Crystal record: Ta5Nb3Co (Imm2)

This crystal was modelled from Ta8Co (I4/mmm) by replacing 37.5% of the Ta by Nb in an ordered pattern.

Structure relaxed by r2SCAN in our DFT code. Relaxed separately: the hybrid HSE06 (our DFT code), PBEsol (our DFT code) and the machine-learned potential PET-OMat-S.

Computing times, on virtual CPUs of a shared AMD EPYC server
Method | k-points | One run
r2SCAN (our DFT code) | 11×11×11 | 3.8 min on 2 CPUs
r2SCAN (VASP) | 11×11×11 | not given
PBEsol (our DFT code) | 11×11×11 | 3.7 min on 1 CPU
r2SCAN (our DFT code, second run) | 11×11×11 | 2.1 min on 2 CPUs
HSE06 (our DFT code) | 10×10×10 | 3.6 min on 16 CPUs
PET-OMat-S | n/a | under 1 s on 1 CPU
One run is the wall time to compute the 9-atom cell from scratch, at fixed geometry with those k-points, plus any analysis of its bands, orbitals and charges, which differs between methods.

The properties listed below are for a state with no moment on Co. HSE06 tends to make a metal's bands too wide and its moments too large, so a GGA is often nearer to measurement. The density of states is a broadened average over interpolated bands, and can be 20% or more from the value at the Fermi level itself. The k-mesh alone can make changes of about 3% in the density of states, so its trend here is hardly resolved.

Orthorhombic, Imm2 (No. 44), with a = 3.310 Å, b = 9.657 Å, c = 9.635 Å
Co 2a (0, 0, 0.997)
Nb 4d (0, 0.339, 0.662), 2a (0, 0, 0.671)
Ta 4d (0, 0.339, 0.338), 4d (0, 0.330, 0.002), 2a (0, 0, 0.329)

At 0 K, PET-OMat-S finds a vibration that is very soft or unstable. Its r2SCAN energy of mixing from Ta8Co and Nb8Co in the I4/mmm structure is +5 meV/atom.

Property | r2SCAN | HSE06 | PBEsol | PET-OMat-S
Formation energy (eV/atom) | 0.010 | 0.048 | −0.023 | −0.019
Volume per atom (Å³) | 17.11 | 17.06 | 16.75 | 17.42
Bulk modulus (GPa) | n/a | n/a | n/a | 186
Density of states within 0.4 eV of E_F (states/eV per atom) | 0.94 | 0.75 | 0.97 | n/a

It has no band gap in r2SCAN, and the states at the Fermi level are mainly Ta d and Nb d. It has none in HSE06 either.